Relaxed structures: TiSi

The amount of Ge in TiSi was varied, by putting it in place of one Si atom in cells of 32, 16 and 8 atoms. In each cell the atoms and the lattice relaxed.

Ge substituting for Si in TiSi (Cmmm), 6.25% Ge, relaxed in PBE:
{"group": "Fmmm", "cell": {"a": 8.498, "b": 14.556, "c": 15.234}, "sites": [["Ge", "4a", 0, 0, 0], ["Si", "4b", 0, 0, 0.5], ["Si", "8c", 0, 0.25, 0.25], ["Si", "8h", 0, 0.2487, 0.5], ["Si", "8i", 0, 0, 0.2486], ["Si", "16k", 0.25, 0.125, 0.25], ["Si", "16o", 0.2402, 0.1259, 0.5], ["Ti", "16j", 0.25, 0.25, 0.1252], ["Ti", "16m", 0, 0.1246, 0.3733], ["Ti", "16m", 0, 0.1267, 0.1252], ["Ti", "16n", 0.2489, 0, 0.3747]]}

Ge substituting for Si in TiSi (Cmmm), 12.5% Ge, relaxed in PBE:
{"group": "Immm", "cell": {"a": 7.307, "b": 7.63, "c": 8.494}, "sites": [["Ge", "2b", 0, 0.5, 0.5], ["Si", "2a", 0, 0, 0], ["Si", "2c", 0, 0, 0.5], ["Si", "2d", 0, 0.5, 0], ["Si", "8m", 0.2477, 0, 0.2574], ["Ti", "8l", 0, 0.2502, 0.2515], ["Ti", "8n", 0.2447, 0.2498, 0]]}

Ge substituting for Si in TiSi (Cmmm), 25% Ge, relaxed in PBE:
8
Lattice="2.3976 2.76 3.8049 -2.3976 -2.76 3.8049 0.8629 -5.5923 0" pbc="T T T"
Si -0.602 -4.32 1.902
Si -1.033 -1.524 1.902
Ti -1.801 -5.7 3.805
Ti -2.232 -2.904 3.805
Ti 0.597 -2.94 3.805
Ti 0.165 -0.144 3.805
Si -0.602 -4.32 5.707
Ge -1.033 -1.524 5.707
